Hexagonal Ti6NiAs2 from first principles

The starting structure is a calculated one from the Open Quantum Materials Database.

r2SCAN: meta-GGA DFT (our DFT code), gave the structure
PBEsol: plane-wave DFT (our DFT code), relaxed for itself

Computing times, on virtual CPUs of a shared AMD EPYC server
Method | k-points | One run
r2SCAN (our DFT code) | 6×6×10 | 68 s on 1 CPU
PBEsol (our DFT code) | 6×6×10 | 44 s on 1 CPU
r2SCAN+rVV10 (VASP) | 6×6×10 | not given
HSE06 (our DFT code) | 6×6×10 | 68 s on 8 CPUs
PBEsol+DMFT (w2dynamics) | 12×6×6 | not given
One run is the wall time to compute the 9-atom cell from scratch, at fixed geometry with those k-points, plus any analysis of its bands, orbitals and charges, which differs between methods. DMFT's k-points and times are for primitive cells, which can have fewer atoms, and one run covers its bands and all the iterations of its loop.

The properties listed below are for a state with no moment on Ni. The resistivity is only the part that phonons cause in a perfect, ordered crystal, by the Boltzmann equation with harmonic phonons and no thermal expansion. In tests, half of 74 compounds measured 1.1 to 2 times r2SCAN's value, or 1.2 to 2.1 times PBEsol's, in part from their defects. A quarter measured more, carbides often several times as much, and a few about a third less than was computed. With a mean free path under about 3 nm a real metal's resistivity begins to saturate. That is left out, and may be why PBEsol puts titanium's and vanadium's about 25% high. Vanadium's is 60% high in r2SCAN, which makes its coupling too strong. The mean over directions is the inverse of the mean conductivity, and is near a polycrystal's value.

The crystal is hexagonal (P-62m). Its primitive cell in POSCAR format:
Ti6NiAs2
1.0
6.9288 0 0
-3.4644 6.0005 0
0 0 3.3625
Ti Ni As
6 1 2
Direct
0.4094 0 0
0.5906 0.5906 0
0 0.4094 0
0.7505 0 0.5
0.2495 0.2495 0.5
0 0.7505 0.5
0 0 0
0.3333 0.6667 0.5
0.6667 0.3333 0.5

Formation energy (eV/atom): r2SCAN gives −0.759, PBEsol gives −0.738
Volume per atom (Å³): r2SCAN gives 15.53, PBEsol gives 15.16
Resistivity from phonons at 300 K (mean over directions), in μΩ cm: r2SCAN gives 59.9, PBEsol gives 55.5
Bulk modulus (GPa): PBEsol gives 153

It has no band gap in r2SCAN, and the states at the Fermi level are mainly Ti d. It has none in HSE06 either. Dynamical mean-field theory (PBEsol+DMFT in w2dynamics; U = 8.5 eV and J = 0.93 eV on Ni d; U = 3.7 eV and J = 0.57 eV on Ti d; a static U of 2 eV on As p) describes the paramagnet at 600 K. Such results depend on U and J, and some true Mott insulators stay metals. The paramagnet is a Fermi liquid. It has a mass enhancement of 1.2 and no large unscreened d moment.

At 0 K, r2SCAN finds no imaginary vibration in a supercell of 144 atoms.